Relaxed structures: CsPrCdSe3

In CsPrCdSe3, every Pr atom was replaced by Y, La, Gd or Er. Each began in the structure of CsPrCdSe3, and the atoms and the lattice relaxed within its symmetry.

CsYCdSe3 (Cmcm), relaxed in PBEsol:
{"group": "Cmcm", "cell": {"a": 4.217, "b": 15.851, "c": 10.972}, "sites": [["Cd", "4c", 0, 0.4604, 0.25], ["Cs", "4c", 0, 0.255, 0.75], ["Se", "4c", 0, 0.0623, 0.25], ["Se", "8f", 0, 0.3802, 0.045], ["Y", "4a", 0, 0, 0]]}

CsLaCdSe3 (Cmcm), relaxed in PBEsol:
{"group": "Cmcm", "cell": {"a": 4.397, "b": 15.756, "c": 11.413}, "sites": [["Cd", "4c", 0, 0.4638, 0.25], ["Cs", "4c", 0, 0.2549, 0.75], ["La", "4a", 0, 0, 0], ["Se", "4c", 0, 0.0635, 0.25], ["Se", "8f", 0, 0.3773, 0.0562]]}

CsLaCdSe3 (Cmcm), relaxed in r2SCAN:
{"group": "Cmcm", "cell": {"a": 4.461, "b": 16.03, "c": 11.626}, "sites": [["Cd", "4c", 0, 0.4615, 0.25], ["Cs", "4c", 0, 0.2569, 0.75], ["La", "4a", 0, 0, 0], ["Se", "4c", 0, 0.0598, 0.25], ["Se", "8f", 0, 0.3786, 0.0566]]}

CsGdCdSe3 (Cmcm), spin-polarized, relaxed in PBEsol:
{"group": "Cmcm", "cell": {"a": 4.254, "b": 15.828, "c": 11.036}, "sites": [["Cd", "4c", 0, 0.4612, 0.25], ["Cs", "4c", 0, 0.2551, 0.75], ["Gd", "4a", 0, 0, 0], ["Se", "4c", 0, 0.0625, 0.25], ["Se", "8f", 0, 0.3797, 0.0469]]}

CsGdCdSe3 (Cmcm), spin-polarized, relaxed in r2SCAN:
{"group": "Cmcm", "cell": {"a": 4.312, "b": 16.111, "c": 11.24}, "sites": [["Cd", "4c", 0, 0.4592, 0.25], ["Cs", "4c", 0, 0.2572, 0.75], ["Gd", "4a", 0, 0, 0], ["Se", "4c", 0, 0.0589, 0.25], ["Se", "8f", 0, 0.3811, 0.0475]]}
